Relaxed structures: Sc5Pt4Ga

One point defect at a time was put into Sc5Pt4Ga: Pt-on-Sc antisite (next to 8 Pt and 6 Sc); Sc-on-Pt antisite (site 2 of 2). The perfect cell has 40 atoms. Its lattice was held, and the atoms relaxed.

Sc5Pt4Ga (P4/mmm), relaxed in r2SCAN:
{"group": "P4/mmm", "cell": {"a": 3.305, "c": 16.435}, "sites": [["Ga", "1d", 0.5, 0.5, 0.5], ["Pt", "2h", 0.5, 0.5, 0.1005], ["Pt", "2h", 0.5, 0.5, 0.3024], ["Sc", "1a", 0, 0, 0], ["Sc", "2g", 0, 0, 0.1991], ["Sc", "2g", 0, 0, 0.3959]]}

Sc5Pt4Ga (P4/mmm), relaxed in PBEsol:
{"group": "P4/mmm", "cell": {"a": 3.283, "c": 16.246}, "sites": [["Ga", "1d", 0.5, 0.5, 0.5], ["Pt", "2h", 0.5, 0.5, 0.1005], ["Pt", "2h", 0.5, 0.5, 0.302], ["Sc", "1a", 0, 0, 0], ["Sc", "2g", 0, 0, 0.1993], ["Sc", "2g", 0, 0, 0.3965]]}

A neutral Pt-on-Sc antisite (next to 8 Pt and 6 Sc) in Sc5Pt4Ga (P4/mmm), 40-atom cell, relaxed in r2SCAN (doubtful: the result may have an error that comes from the set-up or the analysis):
40
Lattice="0 6.6094 0 -6.6094 0 0 3.3047 3.3047 16.4346" pbc="T T T"
Sc -3.296 0.064 0.024
Sc -0.028 3.28 0.023
Sc 0.036 6.586 0.277
Pt -4.803 4.82 1.416
Pt -1.616 1.64 1.72
Pt -5.054 1.834 1.704
Pt -1.841 5.11 1.726
Sc -3.277 3.314 3.241
Sc 0.035 3.728 3.257
Pt 0.141 6.465 3.269
Sc -3.652 6.571 3.265
Pt -1.622 1.676 4.676
Pt -5.056 1.863 4.772
Pt -1.815 4.957 5.024
Pt -4.807 4.824 5.207
Sc 0.027 6.618 6.118
Sc -3.295 6.721 6.437
Sc -3.25 3.176 6.535
Sc -0.052 3.242 6.472
Ga -4.989 5.007 8.03
Ga -1.602 5.054 8.06
Ga -1.546 8.135 8.288
Ga 1.568 8.176 8.272
Sc -3.283 3.326 9.877
Sc 0.003 3.355 9.911
Sc -3.306 6.525 9.93
Sc 0.028 6.492 9.988
Pt 1.658 8.267 11.247
Pt -1.629 8.223 11.323
Pt -1.668 4.941 11.668
Pt 1.697 4.895 11.664
Sc -3.282 3.216 13.194
Sc 0.014 3.239 13.182
Sc -3.315 6.64 13.191
Sc 0.024 6.602 13.215
Pt -1.705 4.924 14.816
Pt 1.732 4.868 14.776
Pt -1.64 8.252 14.815
Pt 1.711 8.329 14.944
Sc 0.081 6.541 16.429

A neutral Pt-on-Sc antisite (next to 8 Pt and 6 Sc) in Sc5Pt4Ga (P4/mmm), 40-atom cell, relaxed in PBEsol (doubtful: the result may have an error that comes from the set-up or the analysis):
40
Lattice="0 6.5664 0 -6.5664 0 0 3.2832 3.2832 16.246" pbc="T T T"
Sc -3.281 0.067 0.028
Sc -0.035 3.264 0.026
Sc 0.038 6.541 0.267
Pt -4.771 4.787 1.423
Pt -1.597 1.616 1.72
Pt -5.021 1.813 1.68
Pt -1.82 5.06 1.694
Sc -3.253 3.285 3.208
Sc 0.024 3.672 3.219
Pt 0.148 6.407 3.235
Sc -3.605 6.534 3.228
Pt -1.599 1.645 4.635
Pt -5.023 1.841 4.721
Pt -1.802 4.951 4.941
Pt -4.784 4.796 5.129
Sc 0.031 6.576 6.084
Sc -0.054 3.228 6.396
Sc -3.28 6.679 6.366
Sc -3.224 3.159 6.455
Ga -4.943 4.958 7.939
Ga -1.605 5.016 7.964
Ga -1.544 8.094 8.191
Ga 1.564 8.144 8.175
Sc -3.258 3.305 9.766
Sc -0.003 3.339 9.793
Sc -3.287 6.49 9.809
Sc 0.029 6.451 9.851
Pt 1.637 8.216 11.117
Pt -1.609 8.163 11.2
Pt -1.66 4.923 11.538
Pt 1.686 4.864 11.517
Sc -3.262 3.194 13.039
Sc 0.011 3.223 13.031
Sc -3.299 6.606 13.04
Sc 0.027 6.567 13.057
Pt 1.724 4.834 14.61
Pt -1.701 4.9 14.641
Pt -1.629 8.196 14.657
Pt 1.686 8.286 14.777
Sc 0.079 6.493 16.235

A neutral Sc-on-Pt antisite (site 2 of 2) in Sc5Pt4Ga (P4/mmm), 40-atom cell, relaxed in r2SCAN:
{"group": "I4mm", "cell": {"a": 6.609, "c": 32.869}, "sites": [["Ga", "2a", 0, 0, 0.0071], ["Ga", "2a", 0, 0, 0.4943], ["Ga", "4b", 0, 0.5, 0.0017], ["Pt", "2a", 0, 0, 0.0936], ["Pt", "2a", 0, 0, 0.2011], ["Pt", "2a", 0, 0, 0.3132], ["Pt", "2a", 0, 0, 0.6073], ["Pt", "2a", 0, 0, 0.7002], ["Pt", "2a", 0, 0, 0.7921], ["Pt", "2a", 0, 0, 0.8962], ["Pt", "4b", 0, 0.5, 0.099], ["Pt", "4b", 0, 0.5, 0.1972], ["Pt", "4b", 0, 0.5, 0.2957], ["Pt", "4b", 0, 0.5, 0.4046], ["Sc", "2a", 0, 0, 0.3989], ["Sc", "8c", 0.2366, 0.2366, 0.9503], ["Sc", "8c", 0.2396, 0.2396, 0.8472], ["Sc", "8c", 0.242, 0.242, 0.5533], ["Sc", "8c", 0.2463, 0.2463, 0.2488], ["Sc", "8c", 0.2468, 0.2468, 0.1503]]}

A neutral Sc-on-Pt antisite (site 2 of 2) in Sc5Pt4Ga (P4/mmm), 40-atom cell, relaxed in PBEsol:
{"group": "I4mm", "cell": {"a": 6.566, "c": 32.492}, "sites": [["Ga", "2a", 0, 0, 0.007], ["Ga", "2a", 0, 0, 0.4942], ["Ga", "4b", 0, 0.5, 0.0017], ["Pt", "2a", 0, 0, 0.0943], ["Pt", "2a", 0, 0, 0.2011], ["Pt", "2a", 0, 0, 0.3101], ["Pt", "2a", 0, 0, 0.6071], ["Pt", "2a", 0, 0, 0.7002], ["Pt", "2a", 0, 0, 0.7929], ["Pt", "2a", 0, 0, 0.8955], ["Pt", "4b", 0, 0.5, 0.0993], ["Pt", "4b", 0, 0.5, 0.1979], ["Pt", "4b", 0, 0.5, 0.2962], ["Pt", "4b", 0, 0.5, 0.4036], ["Sc", "2a", 0, 0, 0.3994], ["Sc", "8c", 0.237, 0.237, 0.9501], ["Sc", "8c", 0.2412, 0.2412, 0.8475], ["Sc", "8c", 0.242, 0.242, 0.5531], ["Sc", "8c", 0.2467, 0.2467, 0.1505], ["Sc", "8c", 0.2467, 0.2467, 0.249]]}
